Relaxed structures: Au2In

In Au2In, every In atom was replaced by Si, Ge, Ag or Pt. Each began in the structure of Au2In, and the atoms and the lattice relaxed within its symmetry.

Au2In (P63/mmc), unstable to distortion according to a learned potential, relaxed in PBEsol (Quantum ESPRESSO):
{"group": "P6_3/mmc", "cell": {"a": 4.748, "c": 5.685}, "sites": [["Au", "2a", 0, 0, 0], ["Au", "2c", "1/3", "2/3", 0.25], ["In", "2d", "1/3", "2/3", 0.75]]}

Au2Si (P63/mmc), unstable to distortion according to a learned potential, relaxed in PBEsol (Quantum ESPRESSO):
{"group": "P6_3/mmc", "cell": {"a": 4.455, "c": 5.814}, "sites": [["Au", "2a", 0, 0, 0], ["Au", "2c", "1/3", "2/3", 0.25], ["Si", "2d", "1/3", "2/3", 0.75]]}

Au2Ge (P63/mmc), unstable to distortion according to a learned potential, relaxed in PBEsol (Quantum ESPRESSO):
{"group": "P6_3/mmc", "cell": {"a": 4.65, "c": 5.631}, "sites": [["Au", "2a", 0, 0, 0], ["Au", "2c", "1/3", "2/3", 0.25], ["Ge", "2d", "1/3", "2/3", 0.75]]}

Au2Ag (P63/mmc), unstable to distortion according to a learned potential, relaxed in PBEsol (Quantum ESPRESSO):
{"group": "P6_3/mmc", "cell": {"a": 4.64, "c": 5.514}, "sites": [["Ag", "2d", "1/3", "2/3", 0.75], ["Au", "2a", 0, 0, 0], ["Au", "2c", "1/3", "2/3", 0.25]]}

Au2Pt (P63/mmc), unstable to distortion according to a learned potential, relaxed in PBEsol (Quantum ESPRESSO):
{"group": "P6_3/mmc", "cell": {"a": 4.578, "c": 5.481}, "sites": [["Au", "2a", 0, 0, 0], ["Au", "2c", "1/3", "2/3", 0.25], ["Pt", "2d", "1/3", "2/3", 0.75]]}

Au2Ge (P63/mmc), held on the lattice of Au2In, relaxed in PBEsol (Quantum ESPRESSO):
{"group": "P6_3/mmc", "cell": {"a": 4.748, "c": 5.685}, "sites": [["Au", "2a", 0, 0, 0], ["Au", "2c", "1/3", "2/3", 0.25], ["Ge", "2d", "1/3", "2/3", 0.75]]}
